AgInSb2 (P-6m2)

This crystal was built from AuInSn2 (P-6m2; itself made from AuSn by substitution) by replacing Au by Ag, then replacing Sn by Sb.

VASP relaxed the cell in r2SCAN, with PBE PAW potentials (Ag, In_d, Sb), a 450 eV cutoff, Gaussian smearing of 0.1 eV. A copy was also relaxed with PBEsol (GPAW) and the machine-learned potential MACE-MPA-0.

Computing times, on virtual CPUs of a shared Intel Xeon server
Method | k-points | One run
r2SCAN (VASP) | 10×10×3 | not given
PBEsol (GPAW) | 10×10×3 | 3 min on 2 CPUs
SCAN (VASP) | 10×10×3 | not given
MACE-MPA-0 | n/a | under 1 s on 1 CPU
One run is the wall time to compute the 8-atom cell from scratch, at fixed geometry with those k-points, plus any analysis of its bands, orbitals and charges, which differs between methods.

The density of states is a broadened average over interpolated bands, and can be 20% or more from the value at the Fermi level itself.

The crystal is hexagonal (P-6m2). Its primitive cell in extended XYZ format, in Å:
8
Lattice="2.2171 0 3.8401 2.2171 0 -3.8401 0 12.4407 0" pbc="T T T"
In 0 10.733 0
In 0 1.708 0
Sb 2.217 0 1.28
Sb 2.217 8.864 -1.28
Sb 2.217 6.22 1.28
Sb 2.217 3.576 -1.28
Ag 0 7.653 0
Ag 0 4.788 0

Property | Method and value
Formation energy (eV/atom) | r2SCAN gives 0.072, PBEsol gives 0.067, MACE-MPA-0 gives 0.065
Volume per atom (Å³) | r2SCAN gives 26.48, PBEsol gives 25.57, MACE-MPA-0 gives 27.24
Bulk modulus (GPa) | MACE-MPA-0 gives 51
Density of states at E_F (states/eV per atom) | r2SCAN gives 0.48, PBEsol gives 0.49
Highest phonon at Γ (cm⁻¹) | MACE-MPA-0 gives 130

It has no band gap in r2SCAN.

At 0 K, local-orbital LDA in the program CP2K finds no imaginary vibration at the zone centre. In r2SCAN it is unstable against its elements.